Orthorhombic SnGeSi8 from first principles

The starting structure is that of Si (Fd-3m), with 1/10 of the Si replaced by Sn and 1/10 of the Si replaced by Ge in one ordered arrangement.

VASP relaxed the cell in HSE06, with PBE PAW potentials (Si, Ge_d, Sn_d), a 500 eV cutoff, Gaussian smearing of 0.02 eV, 25% exact exchange screened at 0.2 1/Å, and energies, forces and stresses corrected to twice the k-points along each axis by r2SCAN's change. A copy was also relaxed with r2SCAN (VASP).

Computing times, on virtual CPUs of a shared Intel Xeon server
Method | k-points | One run
HSE06 (VASP) | 4×4×4 | 7 min on 16 CPUs
r2SCAN (VASP) | 6×6×6 | 4.5 min on 2 CPUs
SCAN+rVV10 (VASP) | 6×6×6 | 3.9 min on 4 CPUs
mBJ (VASP) | 6×6×6 | 13 min on 1 CPU
PBE0 (VASP) | 4×4×4 | 4.7 min on 16 CPUs
One run is the wall time to compute the 10-atom cell from scratch, at fixed geometry with those k-points, plus any analysis of its bands, orbitals and charges, which differs between methods. Semilocal runs correct the energies, forces and stresses of HSE06 (VASP) for a coarse k-mesh, and a single run's time leaves them out.

The HSE06 k-mesh is coarse, which can put its gap about 0.05 eV off.

Band gap (eV): HSE06 gives 0.83, r2SCAN gives 0.43
Formation energy (eV/atom): HSE06 gives 0.063, r2SCAN gives 0.067
Volume per atom (Å³): HSE06 gives 21.56, r2SCAN gives 21.62

In HSE06 the gap is direct; the valence edge is mainly Si p and Sn p; the conduction edge is mainly Si p and Si s. PBE0 typically makes a semiconductor's gap 0.5 eV too wide. The hybrid PBE0 in the program VASP disagrees on the band gap, giving 1.51 eV. PBEsol in the program VASP disagrees on the band gap, giving 0.14 eV.

At 0 K, the machine-learned potential PET-MAD-S 1.6 finds no imaginary vibration in a supercell of 40 atoms. In HSE06 it is unstable against its elements.

The crystal is orthorhombic (Imm2). Its primitive cell in POSCAR format:
SnGeSi8
1.0
0 -3.9292 0
0 0 3.9292
-13.9618 -1.9646 -1.9646
Si Ge Sn
8 1 1
Direct
0.9082 0.0918 0.1836
0.2462 0.2538 0.5076
0.2932 0.7068 0.4137
0.6466 0.8534 0.7068
0.0511 0.4489 0.8978
0.099 0.901 0.802
0.4554 0.0446 0.0892
0.5033 0.4967 0.9934
0.6964 0.3036 0.6073
0.8507 0.6493 0.2986